Relaxed structures: BiSb5Se3Te6

Sheets with different numbers of (001) layers were taken from layered BiSb5Se3Te6, stacked as in the bulk. Indices refer to the conventional cell of the ordered crystal (Cm). On the hexagonal axes of the simpler crystal in which Sb and Bi aren't told apart, (001) is of the type {0001}. Each sheet stands free in vacuum, and its atoms and in-plane lattice relaxed.

A sheet of BiSb5Se3Te6 (Cm), 1 layer, relaxed in PBE+D3(BJ) (GPAW):
15
Lattice="11.0485 0.0004 0 -0.7881 4.0976 0 0 0 20.1134" pbc="T T F"
Te 4.725 0.909 6.5
Te 0.785 2.275 6.478
Te 7.882 3.641 6.496
Sb 0.001 0 8.218
Sb 7.096 1.365 8.242
Sb 3.139 2.728 8.236
Se 2.364 0.455 10.019
Se 9.482 1.824 9.998
Se 5.51 3.184 10.013
Sb 4.733 0.91 11.813
Sb 0.813 2.281 11.815
Bi 7.89 3.642 11.85
Te 3.162 2.733 13.548
Te 0.092 0.018 13.595
Te 7.019 1.35 13.641

A sheet of BiSb5Se3Te6 (Cm), 2 layers, relaxed in PBE+D3(BJ) (GPAW):
30
Lattice="11.0722 -0.0003 0 -0.7901 4.1079 0 0 0 29.9189" pbc="T T F"
Te 0.787 2.281 6.447
Te 4.733 0.91 6.479
Te 7.895 3.648 6.475
Sb 0.005 0.001 8.18
Sb 7.11 1.368 8.213
Sb 3.145 2.735 8.207
Se 2.363 0.454 9.992
Se 9.508 1.829 9.959
Se 5.507 3.189 9.981
Sb 4.734 0.911 11.776
Sb 0.811 2.286 11.778
Bi 7.905 3.65 11.792
Te 3.164 2.738 13.52
Te 0.071 0.014 13.555
Te 7.045 1.355 13.59
Te 2.38 0.458 16.345
Te 9.481 1.824 16.325
Te 5.518 3.191 16.341
Sb 4.745 0.913 18.088
Sb 0.784 2.281 18.084
Sb 7.894 3.648 18.074
Se 3.166 2.739 19.846
Se 10.271 4.105 19.845
Se 7.126 1.371 19.854
Sb 9.487 1.825 21.646
Sb 5.557 3.199 21.649
Bi 2.361 0.454 21.694
Te 4.841 0.931 23.422
Te 7.913 3.652 23.372
Te 0.701 2.265 23.477
